CoAg3 (Pm-3m)

This crystal was modelled from Ag (Fm-3m) by replacing 25% of the Ag by Co in an ordered pattern.

How was it computed?
Quantum ESPRESSO relaxed the cell in PBE, with SPMS 1.0 norm-conserving PBE pseudopotentials, cutoffs of 60 Ry for the orbitals and 240 Ry for the density, and Gaussian smearing of 0.1 eV. That geometry also served for r2SCAN (VASP). A copy was also relaxed with the machine-learned potential MACE-MPA-0.

Computing times, on virtual CPUs of a shared server
Method | k-points | One run
PBE (Quantum ESPRESSO) | 9×9×9 | 2.4 min on 2 CPUs
r2SCAN (VASP) | 9×9×9 | not given
MACE-MPA-0 | n/a | under 1 s on 1 CPU
One run is the wall time to compute the 4-atom cell from scratch, at fixed geometry with those k-points, plus any analysis of its bands, orbitals and charges, which differs between methods.

Bulk CoAg3 was computed with parallel spins. At its relaxed geometry under PBE, the lower of two antiparallel starts ends about 40 meV per magnetic atom lower, so the moment, gap and stability given are not the ground state's.

Where are the atoms?
Cubic, Pm-3m (No. 221), with a = 4.039 Å
Co 1a (0, 0, 0)
Ag 3c (0, 1/2, 1/2)

What does the calculation predict?
Formation energy (eV/atom): PBE gives 0.362, MACE-MPA-0 gives 0.350
Spin moment per atom (μB): PBE gives 0.43, r2SCAN gives 0.45
Volume per atom (Å³): PBE gives 16.47, MACE-MPA-0 gives 16.49
Bulk modulus (GPa): PBE gives 97, MACE-MPA-0 gives 100

It has no band gap in PBE, and the states at the Fermi level are mainly Co d. PBEsol in the program VASP disagrees on the volume per atom, giving 15.24 Å³. The force field EAM disagrees on the bulk modulus, giving 126 GPa.

What is known of its stability?
At 0 K, PBE finds no imaginary vibration at the zone centre. In PBE it is unstable against its elements.